Relaxed structures: ThTi2O6

In ThTi2O6, every Ti atom was replaced by Zr, Sn or Hf. Each began in the structure of ThTi2O6, and the atoms and the lattice relaxed within its symmetry.

ThZr2O6 (P-31m), relaxed in PBEsol:
{"group": "P-31m", "cell": {"a": 5.464, "c": 4.896}, "sites": [["O", "6k", 0, 0.3506, 0.2733], ["Th", "1a", 0, 0, 0], ["Zr", "2d", "1/3", "2/3", 0.5]]}

ThSn2O6 (P-31m), relaxed in PBEsol:
{"group": "P-31m", "cell": {"a": 5.363, "c": 5.001}, "sites": [["O", "6k", 0, 0.353, 0.7268], ["Sn", "2d", "1/3", "2/3", 0.5], ["Th", "1a", 0, 0, 0]]}

ThHf2O6 (P-31m), relaxed in PBEsol:
{"group": "P-31m", "cell": {"a": 5.422, "c": 4.92}, "sites": [["Hf", "2d", "1/3", "2/3", 0.5], ["O", "6k", 0, 0.3523, 0.2738], ["Th", "1a", 0, 0, 0]]}

ThHf2O6 (C2/c), held on the lattice of ThTi2O6, relaxed in r2SCAN:
{"group": "C2/c", "cell": {"a": 10.823, "b": 8.594, "c": 5.199, "beta": 115.09}, "sites": [["Hf", "8f", 0.2195, 0.4175, 0.4121], ["O", "8f", 0.1236, 0.4006, 0.995], ["O", "8f", 0.136, 0.2523, 0.5424], ["O", "8f", 0.1365, 0.0431, 0.1667], ["Th", "4e", 0, 0.176, 0.75]]}

ThHf2O6 (C2/c), held on the lattice of ThTi2O6, relaxed in PBEsol:
{"group": "C2/c", "cell": {"a": 10.749, "b": 8.519, "c": 5.188, "beta": 115.02}, "sites": [["Hf", "8f", 0.2188, 0.4176, 0.4079], ["O", "8f", 0.1228, 0.3992, 0.9916], ["O", "8f", 0.1354, 0.2528, 0.5429], ["O", "8f", 0.1355, 0.0432, 0.1694], ["Th", "4e", 0, 0.1739, 0.75]]}
